Relaxed structures: Cs2RbAsBr6

Biaxial strain was applied to Cs2RbAsBr6 in the (001) plane. Positive strain is tensile. Indices refer to the conventional cell of the ordered crystal (Fm-3m). The atoms and the rest of the lattice relaxed, so that the only stress is the imposed one.

Cs2RbAsBr6 (Fm-3m), unstable to distortion according to a learned potential, relaxed in r2SCAN (VASP):
{"group": "Fm-3m", "cell": {"a": 11.715}, "sites": [["As", "4a", 0, 0, 0], ["Br", "24e", 0, 0, 0.2258], ["Cs", "8c", 0.25, 0.25, 0.25], ["Rb", "4b", 0, 0, 0.5]]}

Cs2RbAsBr6 (Fm-3m), unstable to distortion according to a learned potential, relaxed in PBEsol (VASP):
{"group": "Fm-3m", "cell": {"a": 11.593}, "sites": [["As", "4a", 0, 0, 0], ["Br", "24e", 0, 0, 0.2264], ["Cs", "8c", 0.25, 0.25, 0.25], ["Rb", "4b", 0, 0, 0.5]]}

Cs2RbAsBr6 (Fm-3m), +0.5% biaxial strain in the (001) plane, relaxed in r2SCAN (VASP):
{"group": "I4/mmm", "cell": {"a": 8.325, "c": 11.704}, "sites": [["As", "2a", 0, 0, 0], ["Br", "4e", 0, 0, 0.2258], ["Br", "8h", 0.2252, 0.2252, 0], ["Cs", "4d", 0, 0.5, 0.25], ["Rb", "2b", 0, 0, 0.5]]}

Cs2RbAsBr6 (Fm-3m), +0.5% biaxial strain in the (001) plane, relaxed in PBEsol (VASP):
{"group": "I4/mmm", "cell": {"a": 8.239, "c": 11.584}, "sites": [["As", "2a", 0, 0, 0], ["Br", "4e", 0, 0, 0.2265], ["Br", "8h", 0.2258, 0.2258, 0], ["Cs", "4d", 0, 0.5, 0.25], ["Rb", "2b", 0, 0, 0.5]]}

Cs2RbAsBr6 (Fm-3m), +1% biaxial strain in the (001) plane, relaxed in r2SCAN (VASP):
{"group": "I4/mmm", "cell": {"a": 8.366, "c": 11.693}, "sites": [["As", "2a", 0, 0, 0], ["Br", "4e", 0, 0, 0.2259], ["Br", "8h", 0.2246, 0.2246, 0], ["Cs", "4d", 0, 0.5, 0.25], ["Rb", "2b", 0, 0, 0.5]]}

Cs2RbAsBr6 (Fm-3m), +1% biaxial strain in the (001) plane, relaxed in PBEsol (VASP):
{"group": "I4/mmm", "cell": {"a": 8.28, "c": 11.574}, "sites": [["As", "2a", 0, 0, 0], ["Br", "4e", 0, 0, 0.2265], ["Br", "8h", 0.2252, 0.2252, 0], ["Cs", "4d", 0, 0.5, 0.25], ["Rb", "2b", 0, 0, 0.5]]}

Cs2RbAsBr6 (Fm-3m), +1.5% biaxial strain in the (001) plane, relaxed in r2SCAN (VASP):
{"group": "I4/mmm", "cell": {"a": 8.408, "c": 11.683}, "sites": [["As", "2a", 0, 0, 0], ["Br", "4e", 0, 0, 0.2259], ["Br", "8h", 0.224, 0.224, 0], ["Cs", "4d", 0, 0.5, 0.25], ["Rb", "2b", 0, 0, 0.5]]}

Cs2RbAsBr6 (Fm-3m), +1.5% biaxial strain in the (001) plane, relaxed in PBEsol (VASP):
{"group": "I4/mmm", "cell": {"a": 8.321, "c": 11.565}, "sites": [["As", "2a", 0, 0, 0], ["Br", "4e", 0, 0, 0.2265], ["Br", "8h", 0.2246, 0.2246, 0], ["Cs", "4d", 0, 0.5, 0.25], ["Rb", "2b", 0, 0, 0.5]]}

Cs2RbAsBr6 (Fm-3m), +1.5% biaxial strain in the (001) plane, other dimensions held, relaxed in r2SCAN (VASP):
{"group": "I4/mmm", "cell": {"a": 8.408, "c": 11.714}, "sites": [["As", "2a", 0, 0, 0], ["Br", "4e", 0, 0, 0.2256], ["Br", "8h", 0.224, 0.224, 0], ["Cs", "4d", 0, 0.5, 0.25], ["Rb", "2b", 0, 0, 0.5]]}

Cs2RbAsBr6 (Fm-3m), +1.5% biaxial strain in the (001) plane, other dimensions held, relaxed in PBEsol (VASP):
{"group": "I4/mmm", "cell": {"a": 8.321, "c": 11.593}, "sites": [["As", "2a", 0, 0, 0], ["Br", "4e", 0, 0, 0.2263], ["Br", "8h", 0.2246, 0.2246, 0], ["Cs", "4d", 0, 0.5, 0.25], ["Rb", "2b", 0, 0, 0.5]]}
